Relaxed structures: GaN

In GaN, every Ga atom was replaced by Al or In. Each began in the structure of GaN, and the atoms and the lattice relaxed within its symmetry.

AlN (P63mc), held on the lattice of GaN, relaxed in PBEsol (VASP):
{"group": "P6_3mc", "cell": {"a": 3.181, "c": 5.184}, "sites": [["Al", "2b", "1/3", "2/3", 0.998], ["N", "2b", "1/3", "2/3", 0.377]]}
